Computed properties of HfZr3Ni4Sn4 (P-43m)

This crystal was derived from HfNiSn (F-43m) by replacing 75% of the Hf by Zr in an ordered pattern.

How was it computed?
We optimised the atoms and lattice with plane-wave PBEsol in VASP, keeping the symmetry. For comparison we relaxed it with the machine-learned potential PET-OMAD-S and LDA (Quantum ESPRESSO).

Computing times, on virtual CPUs of a shared Intel Xeon server
Method | k-points | One run
PBEsol (VASP) | 5×5×5 | not given
LDA (Quantum ESPRESSO) | 5×5×5 | 3.1 min on 8 CPUs
PET-OMAD-S | n/a | under 1 s on 1 CPU
One run is the wall time to compute the 12-atom cell from scratch, at fixed geometry with those k-points, plus any analysis of its bands, orbitals and charges, which differs between methods.

The properties listed below are for a state with no moment on Ni. The thermal expansion is from quasi-harmonic theory to first order, for the perfect crystal. Against 85 measured crystals, PBEsol's mean coefficient was typically 8% off in insulators and 12% in metals, mostly too low, and one time in ten a quarter off or more. The phonons were computed in supercells, with k-meshes of their own. The learned potential's expansion is only a rough guide: typically 10% off PBEsol's, and at times a third or more.

Where are the atoms?
The crystal is cubic, P-43m (No. 215), with a = 6.061 Å. Its sites are Ni 4e (0.251, 0.251, 0.749); Sn 3c (0, 1/2, 1/2), 1a (0, 0, 0); Zr 3d (0, 0, 1/2); Hf 1b (1/2, 1/2, 1/2).

What does the calculation predict?
Band gap (eV): PBEsol gives 0.47, LDA gives 0.50
Formation energy (eV/atom): PBEsol gives −0.740, LDA gives −0.764
Volume per atom (Å³): PBEsol gives 18.56, PET-OMAD-S gives 18.56, LDA gives 18.09
Mean linear thermal expansion coefficient at 300 K (10⁻⁶/K): PBEsol gives 8.02, PET-OMAD-S gives 8.93

In PBEsol the gap is direct in this ordered cell; the valence edge is mainly Zr d and Ni p; the conduction edge is mainly Ni d and Zr d.

What is known of its stability?
At 0 K, PBEsol finds no imaginary vibration at the zone centre.